Relaxed structures: RuCu3Al3

In RuCu3Al3, every Ru atom was replaced by Ni, Rh or Ag. Each began in the structure of RuCu3Al3, and the atoms and the lattice relaxed within its symmetry.

RuCu3Al3 (R3m), relaxed in vdW-DF2 (VASP):
{"group": "R3m", "cell": {"a": 2.857, "c": 44.094}, "sites": [["Al", "3a", 0, 0, 0.0027], ["Al", "3a", 0, 0, 0.2832], ["Al", "3a", 0, 0, 0.8564], ["Cu", "3a", 0, 0, 0.1434], ["Cu", "3a", 0, 0, 0.4303], ["Cu", "3a", 0, 0, 0.5702], ["Ru", "3a", 0, 0, 0.7139]]}

NiCu3Al3 (R3m), relaxed in r2SCAN (VASP):
{"group": "R3m", "cell": {"a": 2.706, "c": 42.758}, "sites": [["Al", "3a", 0, 0, 0.145], ["Al", "3a", 0, 0, 0.7154], ["Al", "3a", 0, 0, 0.994], ["Cu", "3a", 0, 0, 0.4299], ["Cu", "3a", 0, 0, 0.5722], ["Cu", "3a", 0, 0, 0.859], ["Ni", "3a", 0, 0, 0.2845]]}

NiCu3Al3 (R3m), relaxed in PBEsol (Quantum ESPRESSO):
{"group": "R3m", "cell": {"a": 2.702, "c": 42.597}, "sites": [["Al", "3a", 0, 0, 0.0061], ["Al", "3a", 0, 0, 0.2844], ["Al", "3a", 0, 0, 0.8549], ["Cu", "3a", 0, 0, 0.1409], ["Cu", "3a", 0, 0, 0.428], ["Cu", "3a", 0, 0, 0.5698], ["Ni", "3a", 0, 0, 0.7158]]}

NiCu3Al3 (R3m), relaxed in vdW-DF2 (VASP):
{"group": "R3m", "cell": {"a": 2.813, "c": 43.743}, "sites": [["Al", "3a", 0, 0, 0.1443], ["Al", "3a", 0, 0, 0.7152], ["Al", "3a", 0, 0, 0.9945], ["Cu", "3a", 0, 0, 0.4296], ["Cu", "3a", 0, 0, 0.5725], ["Cu", "3a", 0, 0, 0.8582], ["Ni", "3a", 0, 0, 0.2857]]}

RhCu3Al3 (R3m), relaxed in PBEsol (Quantum ESPRESSO):
{"group": "R3m", "cell": {"a": 2.749, "c": 42.884}, "sites": [["Al", "3a", 0, 0, 0.1445], ["Al", "3a", 0, 0, 0.7169], ["Al", "3a", 0, 0, 0.9962], ["Cu", "3a", 0, 0, 0.4304], ["Cu", "3a", 0, 0, 0.5694], ["Cu", "3a", 0, 0, 0.8576], ["Rh", "3a", 0, 0, 0.285]]}

RhCu3Al3 (R3m), relaxed in vdW-DF2 (VASP):
{"group": "R3m", "cell": {"a": 2.873, "c": 43.877}, "sites": [["Al", "3a", 0, 0, 0.1437], ["Al", "3a", 0, 0, 0.7165], ["Al", "3a", 0, 0, 0.9971], ["Cu", "3a", 0, 0, 0.4298], ["Cu", "3a", 0, 0, 0.5696], ["Cu", "3a", 0, 0, 0.8566], ["Rh", "3a", 0, 0, 0.2867]]}

AgCu3Al3 (R3m), relaxed in r2SCAN (VASP):
{"group": "R3m", "cell": {"a": 2.782, "c": 44.137}, "sites": [["Ag", "3a", 0, 0, 0.2827], ["Al", "3a", 0, 0, 0.0008], ["Al", "3a", 0, 0, 0.144], ["Al", "3a", 0, 0, 0.7193], ["Cu", "3a", 0, 0, 0.4313], ["Cu", "3a", 0, 0, 0.5663], ["Cu", "3a", 0, 0, 0.8557]]}

AgCu3Al3 (R3m), relaxed in PBEsol (Quantum ESPRESSO):
{"group": "R3m", "cell": {"a": 2.777, "c": 43.813}, "sites": [["Ag", "3a", 0, 0, 0.2825], ["Al", "3a", 0, 0, 0.0002], ["Al", "3a", 0, 0, 0.1442], ["Al", "3a", 0, 0, 0.7193], ["Cu", "3a", 0, 0, 0.4314], ["Cu", "3a", 0, 0, 0.5664], ["Cu", "3a", 0, 0, 0.8559]]}

AgCu3Al3 (R3m), relaxed in vdW-DF2 (VASP):
{"group": "R3m", "cell": {"a": 2.91, "c": 45.066}, "sites": [["Ag", "3a", 0, 0, 0.2837], ["Al", "3a", 0, 0, 0.0023], ["Al", "3a", 0, 0, 0.1432], ["Al", "3a", 0, 0, 0.7195], ["Cu", "3a", 0, 0, 0.4311], ["Cu", "3a", 0, 0, 0.5658], ["Cu", "3a", 0, 0, 0.8544]]}
